Tetragonal Y2CdS4 from first principles

Y2CdS4 was built from La2CdSe4 (I-42d) by replacing Se by S, then replacing La by Y.

How was it computed?
PBE: plane-wave DFT (VASP), gave the structure
PET-OMAD-S: machine-learned potential, relaxed for itself

Computing times, on virtual CPUs of a shared server
Method | k-points | One run
PBE (VASP) | 4×4×4 | 4.5 min on 2 CPUs
PET-OMAD-S | n/a | under 1 s on 1 CPU
One run is the wall time to compute the 14-atom cell from scratch, at fixed geometry with those k-points, plus any analysis of its bands, orbitals and charges, which differs between methods.

The formation energy's elemental references include the S8 molecule.

Where are the atoms?
The crystal is tetragonal, I-42d (No. 122), with a = 9.212 Å, c = 8.146 Å. Its sites are S 16e (0.240, 0.050, 0.141); Cd 4b (0, 0, 1/2); Y 8d (1/4, 0.272, 0.375). Y has 6 S at 2.72 to 2.80 Å; Cd has 4 S at 2.60 Å.

What is known of its stability?
At 0 K, PET-OMAD-S finds no imaginary vibration at the zone centre.

What does the calculation predict?
Property | PBE | PET-OMAD-S
Band gap (eV) | 1.81 | n/a
Formation energy (eV/atom) | −1.629 | −1.667
Volume per atom (Å³) | 24.69 | 23.51
Bulk modulus (GPa) | n/a | 42
Harmonic-mean electron mass (m_e) | 0.409 | n/a
Harmonic-mean hole mass (m_e) | 0.90 | n/a

In PBE the gap is direct; the valence edge is mainly S p; the conduction edge is mainly Y d and Cd s.

What has been measured?
A sample of this composition has been made, with a cell that fits Fd-3m (quoted by Brik et al., 2014).